Relaxed structures: SrAu2In

Films of SrAu2In with (10-10) faces were cut to different thicknesses. Each has the bulk's composition, and bare surfaces. Indices refer to the conventional cell of the ordered crystal (P63/mmc). The in-plane lattice was held at the bulk's, and all atoms relaxed.

SrAu2In (P63/mmc), relaxed in PBEsol:
{"group": "P6_3/mmc", "cell": {"a": 4.772, "c": 9.564}, "sites": [["Au", "4f", "1/3", "2/3", 0.5815], ["In", "2a", 0, 0, 0], ["Sr", "2c", "1/3", "2/3", 0.25]]}

The (10-10) surface of SrAu2In (P63/mmc), 4.1 Å film, relaxed in r2SCAN:
8
Lattice="4.7677 0 0 0 10.1002 0 0 0 15.7552" pbc="T T F"
Sr 0 2.525 6.538
Au 0 6.114 6.615
Au 0 9.036 6.615
In 2.384 0 7.878
In 2.384 5.05 7.878
Au 0 1.064 9.14
Au 0 3.986 9.14
Sr 0 7.575 9.217

The (10-10) surface of SrAu2In (P63/mmc), 4.1 Å film, relaxed in PBEsol:
8
Lattice="4.7722 0 0 0 9.5638 0 0 0 15.7552" pbc="T T F"
Sr 0 2.391 6.474
Au 0 5.771 6.657
Au 0 8.575 6.657
In 2.386 0 7.878
In 2.386 4.782 7.878
Au 0 0.989 9.098
Au 0 3.793 9.098
Sr 0 7.173 9.281

The (10-10) surface of SrAu2In (P63/mmc), 8.3 Å film, relaxed in r2SCAN:
16
Lattice="4.7677 0 0 0 10.1002 0 0 0 19.8881" pbc="T T F"
Au 0 6.191 6.745
Au 0 8.96 6.745
Sr 0 2.525 6.763
In 2.384 5.06 7.64
In 2.384 10.09 7.64
Au 0 0.662 9.328
Au 0 4.388 9.328
Sr 0 7.575 9.525
Sr 2.384 2.525 10.363
Au 2.384 5.712 10.56
Au 2.384 9.438 10.56
In 0 0.01 12.248
In 0 5.04 12.248
Au 2.384 1.14 13.144
Au 2.384 3.91 13.144
Sr 2.384 7.575 13.125

The (10-10) surface of SrAu2In (P63/mmc), 8.3 Å film, relaxed in PBEsol:
16
Lattice="4.7722 0 0 0 9.5638 0 0 0 19.8881" pbc="T T F"
Sr 0 2.391 6.677
Au 0 5.794 6.708
Au 0 8.552 6.708
In 2.386 4.817 7.694
In 2.386 9.529 7.694
Au 0 0.731 9.319
Au 0 4.051 9.319
Sr 0 7.173 9.449
Sr 2.386 2.391 10.439
Au 2.386 5.513 10.57
Au 2.386 8.833 10.57
In 0 0.035 12.194
In 0 4.747 12.194
Au 2.386 1.012 13.18
Au 2.386 3.77 13.18
Sr 2.386 7.173 13.211

The (10-10) surface of SrAu2In (P63/mmc), 12.4 Å film, relaxed in r2SCAN:
24
Lattice="4.7677 0 0 0 10.1002 0 0 0 24.021" pbc="T T F"
Sr 0 2.525 6.73
Au 0 6.185 6.766
Au 0 8.965 6.766
In 2.384 0.043 7.712
In 2.384 5.007 7.712
Au 0 0.73 9.262
Au 0 4.32 9.262
Sr 0 7.575 9.499
Sr 2.384 2.525 10.625
Au 2.384 5.681 10.568
Au 2.384 9.47 10.568
In 0 0 12.01
In 0 5.05 12.01
Sr 2.384 7.575 13.396
Au 2.384 0.63 13.453
Au 2.384 4.42 13.453
Sr 0 2.525 14.522
Au 0 5.78 14.759
Au 0 9.37 14.759
In 2.384 5.094 16.309
In 2.384 10.057 16.309
Au 0 1.135 17.255
Au 0 3.915 17.255
Sr 0 7.575 17.291

The (10-10) surface of SrAu2In (P63/mmc), 12.4 Å film, relaxed in PBEsol:
24
Lattice="4.7722 0 0 0 9.5638 0 0 0 24.021" pbc="T T F"
Sr 0 2.391 6.607
Au 0 5.783 6.733
Au 0 8.562 6.733
In 2.386 0.007 7.761
In 2.386 4.775 7.761
Au 0 0.845 9.271
Au 0 3.937 9.271
Sr 0 7.173 9.424
Au 2.386 5.47 10.579
Au 2.386 8.876 10.579
Sr 2.386 2.391 10.673
In 0 0 12.01
In 0 4.782 12.01
Sr 2.386 7.173 13.348
Au 2.386 0.688 13.442
Au 2.386 4.094 13.442
Sr 0 2.391 14.597
Au 0 5.627 14.75
Au 0 8.719 14.75
In 2.386 4.789 16.26
In 2.386 9.557 16.26
Au 0 1.002 17.288
Au 0 3.78 17.288
Sr 0 7.173 17.414
